Relaxed structures: Sr4SbBr5

Films of Sr4SbBr5 were cut with (010) or (100) faces. Each has the bulk's composition, and bare surfaces. Indices refer to the conventional cell of the ordered crystal (C2/m). The in-plane lattice was held at the bulk's, and all atoms relaxed.

Sr4SbBr5 (C2/m), relaxed in HSE06:
{"group": "C2/m", "cell": {"a": 19.664, "b": 4.649, "c": 9.032, "beta": 107.19}, "sites": [["Br", "2c", 0, 0, 0.5], ["Br", "4i", 0.1682, 0.5, 0.3432], ["Br", "4i", 0.1695, 0.5, 0.8812], ["Sb", "2a", 0, 0, 0], ["Sr", "4i", 0.0017, 0.5, 0.2484], ["Sr", "4i", 0.1712, 0, 0.1246]]}

The (010) surface of Sr4SbBr5 (C2/m), 9.2 Å film, relaxed in HSE06:
40
Lattice="19.068 -0.3148 0 -1.3882 8.9273 0 0 0 19.8849" pbc="T T F"
Br 3.193 1.893 6.139
Sb 8.84 4.306 6.075
Br 14.486 6.719 6.139
Br 9.534 -0.157 6.522
Br 16.611 2.701 6.46
Br 1.069 5.911 6.46
Sr 5.873 3.477 6.697
Sr 11.807 5.136 6.697
Sr 0.494 2.775 7.212
Sr 17.186 5.837 7.212
Sr 15.793 0.084 8.311
Sr 1.887 8.529 8.311
Sr 9.363 2.14 8.352
Sr 8.317 6.473 8.352
Br 12.486 2.906 8.696
Br 5.194 5.706 8.696
Sb 0 0 8.795
Br 5.987 1.291 8.775
Br 11.693 7.322 8.775
Br -0.694 4.464 9.437
Br 9.534 -0.157 10.448
Br 2.853 3.015 11.11
Sb 8.84 4.306 11.09
Br 14.827 5.597 11.11
Br 15.422 1.085 11.189
Br 2.257 7.527 11.189
Sr 18.545 1.852 11.533
Sr -0.865 6.761 11.533
Sr 12.115 3.908 11.574
Sr 5.564 4.705 11.574
Sr 8.346 1.531 12.672
Sr 9.334 7.081 12.672
Sr 2.967 0.829 13.188
Sr 14.712 7.783 13.188
Br 11.297 1.29 13.425
Br -0.694 4.464 13.363
Br 6.382 7.322 13.425
Br 5.646 2.413 13.745
Br 12.033 6.2 13.745
Sb 0 0 13.81

The (100) surface of Sr4SbBr5 (C2/m), 9.2 Å film, relaxed in HSE06:
10
Lattice="4.6497 0 0 0 9.0326 0 0 0 19.3787" pbc="T T F"
Br 0 1.209 6.477
Br 0 5.24 6.469
Sr 2.325 3.224 6.565
Sr 0 0.989 9.693
Sb 2.325 3.231 9.689
Sr 0 5.472 9.685
Br 2.325 7.747 9.689
Sr 2.325 3.237 12.813
Br 0 1.222 12.909
Br 0 5.252 12.902

The (100) surface of Sr4SbBr5 (C2/m), 9.2 Å film, relaxed in PBEsol:
10
Lattice="4.5899 0 0 0 8.8371 0 0 0 19.3787" pbc="T T F"
Br 0 1.155 6.535
Br 0 5.153 6.527
Sr 2.295 3.154 6.6
Sr 0 0.947 9.694
Sb 2.295 3.161 9.689
Sr 0 5.375 9.685
Br 2.295 7.579 9.689
Sr 2.295 3.167 12.779
Br 0 5.166 12.844
Br 0 1.168 12.852

The (100) surface of Sr4SbBr5 (C2/m), 9.2 Å film, relaxed in r2SCAN:
10
Lattice="4.6482 0 0 0 8.944 0 0 0 19.3787" pbc="T T F"
Br 0 1.168 6.486
Br 0 5.218 6.479
Sr 2.324 3.193 6.565
Sr 0 0.965 9.694
Sb 2.324 3.199 9.689
Sr 0 5.433 9.685
Br 2.324 7.671 9.689
Sr 2.324 3.205 12.814
Br 0 1.18 12.9
Br 0 5.23 12.892
